Relaxed structures: Sc6RuCo

Films of Sc6RuCo with (100) faces were cut to different thicknesses. Each has the bulk's composition, and bare surfaces. Indices refer to the conventional cell of the ordered crystal (I4/mmm). On the tetragonal axes of the simpler crystal in which Co and Ru aren't told apart, (100) is of the type {110}. The in-plane lattice was held at the bulk's, and all atoms relaxed.

Sc6RuCo (I4/mmm), spin-polarized, relaxed in r2SCAN (doubtful):
{"group": "I4/mmm", "cell": {"a": 4.589, "c": 15.765}, "sites": [["Co", "2a", 0, 0, 0], ["Ru", "2b", 0, 0, 0.5], ["Sc", "4e", 0, 0, 0.2519], ["Sc", "8g", 0, 0.5, 0.0958]]}

The (100) surface of Sc6RuCo (I4/mmm), 4.4 Å film, spin-polarized, relaxed in PBEsol:
16
Lattice="16.0041 0 0 0 4.4482 0 0 0 15.2213" pbc="T T F"
Sc 1.518 0 6.498
Sc 6.511 0 6.521
Sc 9.493 0 6.521
Sc 14.486 0 6.498
Sc 4 2.224 6.629
Sc 12.004 2.224 6.629
Ru 0 2.224 6.669
Co 8.002 2.224 6.777
Co 0 0 8.445
Sc 4.002 0 8.592
Ru 8.002 0 8.552
Sc 12.003 0 8.592
Sc 1.491 2.224 8.701
Sc 6.484 2.224 8.723
Sc 9.52 2.224 8.723
Sc 14.513 2.224 8.701

The (100) surface of Sc6RuCo (I4/mmm), 4.4 Å film, spin-polarized, relaxed in r2SCAN (doubtful):
16
Lattice="15.7648 0 0 0 4.5889 0 0 0 15.2213" pbc="T T F"
Sc 1.502 0 6.49
Sc 6.387 0 6.512
Sc 9.378 0 6.512
Sc 14.262 0 6.49
Sc 3.927 2.294 6.623
Sc 11.837 2.294 6.623
Ru 0 2.294 6.659
Co 7.882 2.294 6.675
Co 0 0 8.547
Sc 3.955 0 8.598
Ru 7.882 0 8.562
Sc 11.81 0 8.598
Sc 1.495 2.294 8.709
Sc 6.38 2.294 8.732
Sc 9.385 2.294 8.732
Sc 14.269 2.294 8.709

The (100) surface of Sc6RuCo (I4/mmm), 6.7 Å film, spin-polarized, relaxed in PBEsol:
24
Lattice="16.0041 0 0 0 4.4482 0 0 0 17.4427" pbc="T T F"
Sc 1.485 0 6.479
Sc 6.531 0 6.496
Sc 9.473 0 6.496
Sc 14.519 0 6.479
Ru 0 2.224 6.644
Sc 3.984 2.224 6.617
Sc 12.02 2.224 6.617
Co 8.002 2.224 6.747
Co 0 0 8.721
Sc 4.014 0 8.721
Ru 8.002 0 8.721
Sc 11.99 0 8.721
Sc 1.527 2.224 8.721
Sc 6.445 2.224 8.721
Sc 9.559 2.224 8.721
Sc 14.477 2.224 8.721
Co 8.002 2.224 10.696
Ru 0 2.224 10.798
Sc 3.984 2.224 10.826
Sc 12.02 2.224 10.826
Sc 6.531 0 10.947
Sc 9.473 0 10.947
Sc 1.485 0 10.963
Sc 14.519 0 10.963

The (100) surface of Sc6RuCo (I4/mmm), 6.7 Å film, spin-polarized, relaxed in r2SCAN (doubtful):
24
Lattice="15.7648 0 0 0 4.5889 0 0 0 17.4427" pbc="T T F"
Sc 1.473 0 6.425
Sc 14.291 0 6.425
Sc 6.408 0 6.474
Sc 9.357 0 6.474
Ru 0 2.294 6.59
Sc 3.92 2.294 6.57
Co 7.882 2.294 6.636
Sc 11.845 2.294 6.57
Co 0 0 8.721
Sc 3.971 0 8.721
Ru 7.882 0 8.721
Sc 11.794 0 8.721
Sc 1.502 2.294 8.721
Sc 6.345 2.294 8.721
Sc 9.42 2.294 8.721
Sc 14.263 2.294 8.721
Co 7.882 2.294 10.806
Ru 0 2.294 10.853
Sc 3.92 2.294 10.873
Sc 11.845 2.294 10.873
Sc 1.473 0 11.018
Sc 6.408 0 10.969
Sc 9.357 0 10.969
Sc 14.291 0 11.018

The (100) surface of Sc6RuCo (I4/mmm), 8.9 Å film, spin-polarized, relaxed in PBEsol:
32
Lattice="16.0041 0 0 0 4.4482 0 0 0 19.664" pbc="T T F"
Sc 1.484 0 6.499
Sc 6.536 0 6.488
Sc 9.468 0 6.488
Sc 14.52 0 6.499
Sc 3.977 2.224 6.549
Sc 12.028 2.224 6.549
Ru 0 2.224 6.67
Co 8.002 2.224 6.75
Co 0 0 8.722
Sc 4.008 0 8.652
Ru 8.002 0 8.704
Sc 11.996 0 8.652
Sc 1.534 2.224 8.714
Sc 6.459 2.224 8.695
Sc 9.545 2.224 8.695
Sc 14.47 2.224 8.714
Sc 6.468 0 10.95
Sc 9.536 0 10.95
Co 8.002 2.224 10.942
Sc 1.543 0 10.969
Sc 14.461 0 10.969
Ru 0 2.224 10.96
Sc 3.994 2.224 11.012
Sc 12.01 2.224 11.012
Co 0 0 12.914
Ru 8.002 0 12.994
Sc 4.026 0 13.115
Sc 11.979 0 13.115
Sc 1.466 2.224 13.176
Sc 6.518 2.224 13.165
Sc 9.486 2.224 13.165
Sc 14.538 2.224 13.176

The (100) surface of Sc6RuCo (I4/mmm), 8.9 Å film, spin-polarized, relaxed in r2SCAN (doubtful):
32
Lattice="15.7648 0 0 0 4.5889 0 0 0 19.664" pbc="T T F"
Sc 1.47 0 6.439
Sc 6.376 0 6.45
Sc 9.389 0 6.45
Sc 14.295 0 6.439
Sc 3.889 2.294 6.464
Sc 11.876 2.294 6.464
Ru 0 2.294 6.61
Co 7.882 2.294 6.564
Sc 3.949 0 8.575
Sc 11.815 0 8.575
Co 0 0 8.711
Ru 7.882 0 8.65
Sc 1.517 2.294 8.702
Sc 6.35 2.294 8.651
Sc 9.415 2.294 8.651
Sc 14.248 2.294 8.702
Sc 1.532 0 11.013
Sc 6.365 0 10.962
Sc 9.399 0 10.962
Sc 14.233 0 11.013
Ru 0 2.294 11.014
Co 7.882 2.294 10.953
Sc 3.933 2.294 11.089
Sc 11.832 2.294 11.089
Co 0 0 13.1
Ru 7.882 0 13.054
Sc 3.993 0 13.2
Sc 11.772 0 13.2
Sc 1.506 2.294 13.214
Sc 6.412 2.294 13.225
Sc 9.353 2.294 13.225
Sc 14.259 2.294 13.214

The (100) surface of Sc6RuCo (I4/mmm), 11.1 Å film, spin-polarized, relaxed in PBEsol:
40
Lattice="16.0041 0 0 0 4.4482 0 0 0 21.8854" pbc="T T F"
Sc 1.484 0 6.483
Sc 6.536 0 6.48
Sc 9.468 0 6.48
Sc 14.52 0 6.483
Sc 3.978 2.224 6.552
Sc 12.026 2.224 6.552
Ru 0 2.224 6.662
Co 8.002 2.224 6.756
Sc 4.016 0 8.636
Sc 11.988 0 8.636
Co 0 0 8.724
Ru 8.002 0 8.715
Sc 1.536 2.224 8.706
Sc 6.46 2.224 8.695
Sc 9.544 2.224 8.695
Sc 14.468 2.224 8.706
Sc 1.518 0 10.943
Sc 6.492 0 10.943
Sc 9.512 0 10.943
Sc 14.487 0 10.943
Ru 0 2.224 10.943
Sc 3.988 2.224 10.943
Co 8.002 2.224 10.943
Sc 12.016 2.224 10.943
Co 0 0 13.161
Sc 4.016 0 13.249
Ru 8.002 0 13.17
Sc 11.988 0 13.249
Sc 1.536 2.224 13.179
Sc 6.46 2.224 13.19
Sc 9.544 2.224 13.19
Sc 14.468 2.224 13.179
Co 8.002 2.224 15.129
Ru 0 2.224 15.223
Sc 3.978 2.224 15.333
Sc 12.026 2.224 15.333
Sc 1.484 0 15.402
Sc 6.536 0 15.406
Sc 9.468 0 15.406
Sc 14.52 0 15.402

The (100) surface of Sc6RuCo (I4/mmm), 11.1 Å film, spin-polarized, relaxed in r2SCAN (doubtful):
40
Lattice="15.7648 0 0 0 4.5889 0 0 0 21.8854" pbc="T T F"
Sc 1.47 0 6.368
Sc 6.386 0 6.428
Sc 9.379 0 6.428
Sc 14.295 0 6.368
Sc 3.915 2.294 6.425
Sc 11.85 2.294 6.425
Ru 0 2.294 6.546
Co 7.882 2.294 6.559
Sc 3.963 0 8.546
Sc 11.802 0 8.546
Co 0 0 8.645
Sc 1.513 2.294 8.647
Sc 14.252 2.294 8.647
Ru 7.882 0 8.654
Sc 6.352 2.294 8.653
Sc 9.413 2.294 8.653
Sc 1.503 0 10.943
Sc 6.366 0 10.943
Sc 9.398 0 10.943
Sc 14.262 0 10.943
Ru 0 2.294 10.943
Sc 3.915 2.294 10.943
Co 7.882 2.294 10.943
Sc 11.85 2.294 10.943
Co 0 0 13.24
Ru 7.882 0 13.231
Sc 1.513 2.294 13.238
Sc 6.352 2.294 13.233
Sc 9.413 2.294 13.233
Sc 14.252 2.294 13.238
Sc 3.963 0 13.34
Sc 11.802 0 13.34
Ru 0 2.294 15.339
Co 7.882 2.294 15.326
Sc 1.47 0 15.517
Sc 6.386 0 15.457
Sc 9.379 0 15.457
Sc 14.295 0 15.517
Sc 3.915 2.294 15.46
Sc 11.85 2.294 15.46
